Relaxed structures: ZrSnS2Se2

In ZrSnS2Se2, one Sn atom in 4 was replaced by Al, Sb or Hf. All runs used one cell of 24 atoms, in which the atoms and the lattice relaxed.

ZrSnS2Se2 (P-3m1), relaxed in r2SCAN+D3(BJ) (our DFT code):
{"group": "P-3m1", "cell": {"a": 3.727, "c": 12.039}, "sites": [["S", "2d", "1/3", "2/3", 0.1195], ["Se", "2d", "1/3", "2/3", 0.6322], ["Sn", "1a", 0, 0, 0], ["Zr", "1b", 0, 0, 0.5]]}

ZrSnS2Se2 (P-3m1), relaxed in rVV10 (our DFT code):
{"group": "P-3m1", "cell": {"a": 3.789, "c": 11.932}, "sites": [["S", "2d", "1/3", "2/3", 0.1237], ["Se", "2d", "1/3", "2/3", 0.635], ["Sn", "1a", 0, 0, 0], ["Zr", "1b", 0, 0, 0.5]]}

ZrSnS2Se2 (P-3m1), relaxed in LDA (VASP):
{"group": "P-3m1", "cell": {"a": 3.665, "c": 11.598}, "sites": [["S", "2d", "1/3", "2/3", 0.1263], ["Se", "2d", "1/3", "2/3", 0.6386], ["Sn", "1a", 0, 0, 0], ["Zr", "1b", 0, 0, 0.5]]}

Al substituting for Sn in ZrSnS2Se2 (P-3m1), 1 in 4, relaxed in r2SCAN+D3(BJ) (our DFT code):
{"group": "P-3m1", "cell": {"a": 7.395, "c": 11.727}, "sites": [["Al", "1a", 0, 0, 0], ["S", "2d", "1/3", "2/3", 0.1233], ["S", "6i", 0.1608, 0.3216, 0.8829], ["Se", "2d", "1/3", "2/3", 0.6371], ["Se", "6i", 0.1665, 0.3329, 0.363], ["Sn", "3e", 0, 0.5, 0], ["Zr", "1b", 0, 0, 0.5], ["Zr", "3f", 0, 0.5, 0.5]]}

Al substituting for Sn in ZrSnS2Se2 (P-3m1), 1 in 4, relaxed in rVV10 (our DFT code):
{"group": "P-3m1", "cell": {"a": 7.501, "c": 11.749}, "sites": [["Al", "1a", 0, 0, 0], ["S", "2d", "1/3", "2/3", 0.1262], ["S", "6i", 0.1598, 0.3197, 0.8804], ["Se", "2d", "1/3", "2/3", 0.639], ["Se", "6i", 0.1664, 0.3329, 0.3611], ["Sn", "3e", 0, 0.5, 0], ["Zr", "1b", 0, 0, 0.5], ["Zr", "3f", 0, 0.5, 0.5]]}

Al substituting for Sn in ZrSnS2Se2 (P-3m1), 1 in 4, relaxed in LDA (VASP):
{"group": "P-3m1", "cell": {"a": 7.283, "c": 11.368}, "sites": [["Al", "1a", 0, 0, 0], ["S", "2d", "1/3", "2/3", 0.129], ["S", "6i", 0.1598, 0.3197, 0.8775], ["Se", "2d", "1/3", "2/3", 0.6421], ["Se", "6i", 0.1664, 0.3328, 0.3578], ["Sn", "3e", 0, 0.5, 0], ["Zr", "1b", 0, 0, 0.5], ["Zr", "3f", 0, 0.5, 0.5]]}

Sb substituting for Sn in ZrSnS2Se2 (P-3m1), 1 in 4, spin-polarized, relaxed in r2SCAN+D3(BJ) (our DFT code):
{"group": "P-3m1", "cell": {"a": 7.473, "c": 12.053}, "sites": [["S", "2d", "1/3", "2/3", 0.1193], ["S", "6i", 0.1706, 0.3411, 0.8789], ["Sb", "1a", 0, 0, 0], ["Se", "2d", "1/3", "2/3", 0.6315], ["Se", "6i", 0.1666, 0.3333, 0.3682], ["Sn", "3e", 0, 0.5, 0], ["Zr", "1b", 0, 0, 0.5], ["Zr", "3f", 0, 0.5, 0.5]]}

Sb substituting for Sn in ZrSnS2Se2 (P-3m1), 1 in 4, spin-polarized, relaxed in rVV10 (our DFT code):
{"group": "P-3m1", "cell": {"a": 7.59, "c": 11.985}, "sites": [["S", "2d", "1/3", "2/3", 0.1233], ["S", "6i", 0.1711, 0.3422, 0.8748], ["Sb", "1a", 0, 0, 0], ["Se", "2d", "1/3", "2/3", 0.6339], ["Se", "6i", 0.1666, 0.3332, 0.3656], ["Sn", "3e", 0, 0.5, 0], ["Zr", "1b", 0, 0, 0.5], ["Zr", "3f", 0, 0.5, 0.5]]}

Sb substituting for Sn in ZrSnS2Se2 (P-3m1), 1 in 4, spin-polarized, relaxed in LDA (VASP):
{"group": "P-3m1", "cell": {"a": 7.348, "c": 11.603}, "sites": [["S", "2d", "1/3", "2/3", 0.1259], ["S", "6i", 0.1698, 0.3397, 0.8719], ["Sb", "1a", 0, 0, 0], ["Se", "2d", "1/3", "2/3", 0.6377], ["Se", "6i", 0.1667, 0.3334, 0.3618], ["Sn", "3e", 0, 0.5, 0], ["Zr", "1b", 0, 0, 0.5], ["Zr", "3f", 0, 0.5, 0.5]]}

Hf substituting for Sn in ZrSnS2Se2 (P-3m1), 1 in 4, relaxed in r2SCAN+D3(BJ) (our DFT code):
{"group": "P-3m1", "cell": {"a": 7.455, "c": 12.057}, "sites": [["Hf", "1a", 0, 0, 0], ["S", "2d", "1/3", "2/3", 0.1186], ["S", "6i", 0.166, 0.3319, 0.8812], ["Se", "2d", "1/3", "2/3", 0.6316], ["Se", "6i", 0.1666, 0.3331, 0.3679], ["Sn", "3e", 0, 0.5, 0], ["Zr", "1b", 0, 0, 0.5], ["Zr", "3f", 0, 0.5, 0.5]]}

Hf substituting for Sn in ZrSnS2Se2 (P-3m1), 1 in 4, relaxed in rVV10 (our DFT code):
{"group": "P-3m1", "cell": {"a": 7.553, "c": 12.008}, "sites": [["Hf", "1a", 0, 0, 0], ["S", "2d", "1/3", "2/3", 0.123], ["S", "6i", 0.1642, 0.3284, 0.8778], ["Se", "2d", "1/3", "2/3", 0.6345], ["Se", "6i", 0.1665, 0.3331, 0.3649], ["Sn", "3e", 0, 0.5, 0], ["Zr", "1b", 0, 0, 0.5], ["Zr", "3f", 0, 0.5, 0.5]]}

Hf substituting for Sn in ZrSnS2Se2 (P-3m1), 1 in 4, relaxed in LDA (VASP):
{"group": "P-3m1", "cell": {"a": 7.328, "c": 11.64}, "sites": [["Hf", "1a", 0, 0, 0], ["S", "2d", "1/3", "2/3", 0.1253], ["S", "6i", 0.1642, 0.3285, 0.8751], ["Se", "2d", "1/3", "2/3", 0.6373], ["Se", "6i", 0.1665, 0.333, 0.3619], ["Sn", "3e", 0, 0.5, 0], ["Zr", "1b", 0, 0, 0.5], ["Zr", "3f", 0, 0.5, 0.5]]}
